Relaxed structures: Nb2W2SSe7

Hydrostatic pressure was applied to Nb2W2SSe7. The atoms and the lattice relaxed at each pressure.

Nb2W2SSe7 (P3m1), at 2 GPa, relaxed in PBE+D3(BJ):
{"group": "P3m1", "cell": {"a": 3.305, "c": 24.688}, "sites": [["Nb", "1a", 0, 0, 0.873], ["Nb", "1c", "2/3", "1/3", 0.1263], ["S", "1a", 0, 0, 0.5595], ["Se", "1a", 0, 0, 0.0566], ["Se", "1a", 0, 0, 0.1959], ["Se", "1a", 0, 0, 0.6885], ["Se", "1c", "2/3", "1/3", 0.3105], ["Se", "1c", "2/3", "1/3", 0.4456], ["Se", "1c", "2/3", "1/3", 0.8033], ["Se", "1c", "2/3", "1/3", 0.9425], ["W", "1a", 0, 0, 0.3781], ["W", "1c", "2/3", "1/3", 0.6202]]}

Nb2W2SSe7 (P3m1), at 4 GPa, relaxed in PBE+D3(BJ):
{"group": "P3m1", "cell": {"a": 3.284, "c": 24.321}, "sites": [["Nb", "1a", 0, 0, 0.8729], ["Nb", "1c", "2/3", "1/3", 0.1263], ["S", "1a", 0, 0, 0.5585], ["Se", "1a", 0, 0, 0.0555], ["Se", "1a", 0, 0, 0.197], ["Se", "1a", 0, 0, 0.6895], ["Se", "1c", "2/3", "1/3", 0.3095], ["Se", "1c", "2/3", "1/3", 0.4468], ["Se", "1c", "2/3", "1/3", 0.8021], ["Se", "1c", "2/3", "1/3", 0.9435], ["W", "1a", 0, 0, 0.3782], ["W", "1c", "2/3", "1/3", 0.6202]]}

Nb2W2SSe7 (P3m1), at 8 GPa, relaxed in PBE+D3(BJ):
{"group": "P3m1", "cell": {"a": 3.245, "c": 23.821}, "sites": [["Nb", "1a", 0, 0, 0.8727], ["Nb", "1c", "2/3", "1/3", 0.1263], ["S", "1a", 0, 0, 0.5569], ["Se", "1a", 0, 0, 0.0539], ["Se", "1a", 0, 0, 0.1985], ["Se", "1a", 0, 0, 0.6911], ["Se", "1c", "2/3", "1/3", 0.308], ["Se", "1c", "2/3", "1/3", 0.4486], ["Se", "1c", "2/3", "1/3", 0.8004], ["Se", "1c", "2/3", "1/3", 0.945], ["W", "1a", 0, 0, 0.3784], ["W", "1c", "2/3", "1/3", 0.6201]]}
